Relaxed structures: Rb2KYF6

One point defect at a time was put into Rb2KYF6: Y vacancy; K interstitial. The perfect cell has 40 atoms. Its lattice was held, and the atoms relaxed.

Rb2KYF6 (P21/c), relaxed in PBEsol:
{"group": "P2_1/c", "cell": {"a": 6.448, "b": 6.63, "c": 11.172, "beta": 124.92}, "sites": [["F", "4e", 0.1882, 0.1863, 0.4567], ["F", "4e", 0.2607, 0.7361, 0.4422], ["F", "4e", 0.3692, 0.041, 0.2747], ["K", "2a", 0, 0, 0], ["Rb", "4e", 0.2333, 0.046, 0.7477], ["Y", "2d", 0.5, 0, 0.5]]}

A neutral Y vacancy in Rb2KYF6 (P21/c), 40-atom cell, spin-polarized, relaxed in PBEsol:
{"group": "P-1", "cell": {"a": 9.248, "b": 9.248, "c": 11.172, "alpha": 113.52, "beta": 113.52, "gamma": 91.59}, "sites": [["F", "2i", 0.02, 0.184, 0.4706], ["F", "2i", 0.0271, 0.5825, 0.2202], ["F", "2i", 0.0512, 0.75, 0.0408], ["F", "2i", 0.1744, 0.1921, 0.2678], ["F", "2i", 0.2331, 0.4884, 0.5452], ["F", "2i", 0.2386, 0.9945, 0.9274], ["F", "2i", 0.2565, 0.5041, 0.0696], ["F", "2i", 0.2662, 0.9865, 0.4264], ["F", "2i", 0.3341, 0.914, 0.7916], ["F", "2i", 0.3619, 0.2815, 0.7208], ["F", "2i", 0.4218, 0.7083, 0.9288], ["F", "2i", 0.4993, 0.314, 0.5164], ["K", "1a", 0, 0, 0], ["K", "1e", 0.5, 0.5, 0], ["K", "2i", 0.2335, 0.7439, 0.486], ["Rb", "2i", 0.1026, 0.6559, 0.7363], ["Rb", "2i", 0.1036, 0.1378, 0.7428], ["Rb", "2i", 0.383, 0.8648, 0.1986], ["Rb", "2i", 0.4187, 0.3662, 0.2528], ["Y", "1c", 0, 0.5, 0], ["Y", "2i", 0.2629, 0.24, 0.4948]]}

A neutral K interstitial in Rb2KYF6 (P21/c), 40-atom cell, spin-polarized, relaxed in PBEsol:
41
Lattice="6.4478 6.6295 0.0036 -6.4478 6.6295 -0.0036 -6.3998 0 9.157" pbc="T T T"
F -1.909 5.019 0.045
F -1.564 1.983 0.119
F -1.552 8.575 0.104
Y -3.207 9.947 0.157
F 4.511 5.058 0.365
K 0.063 6.639 0.59
F -3.522 3.238 1.991
Rb -3.339 6.478 1.983
Rb 0.124 2.905 2.083
Rb 0.034 10.412 2.095
Rb 3.519 7.002 2.182
F -3.436 9.707 2.316
F -6.044 6.629 2.438
F 0.786 5.429 2.923
F -0.631 7.947 2.991
F -7.774 8.257 4.185
F -1.502 11.756 4.187
F -2.097 6.049 4.495
K -3.201 3.311 4.578
Y -6.424 6.627 4.576
Y 0.023 6.625 4.58
K -2.48 8.709 4.595
K -3.916 11.183 4.563
F 2.138 7.222 4.667
F -5.079 4.99 4.965
F -4.895 8.121 4.969
F 0.691 5.319 6.179
F -0.726 7.836 6.231
F -6.807 6.628 6.713
F -2.962 10.183 6.841
Rb -3.471 6.256 6.981
Rb -6.524 3.726 7.077
Rb -6.435 9.477 7.056
F -2.884 3.383 7.165
Rb -9.513 6.782 7.171
K -0.016 6.623 8.57
F -4.465 8.203 8.791
F -4.836 4.648 9.038
Y -3.194 9.943 9.001
F -10.938 8.241 9.111
F -4.844 11.321 9.057
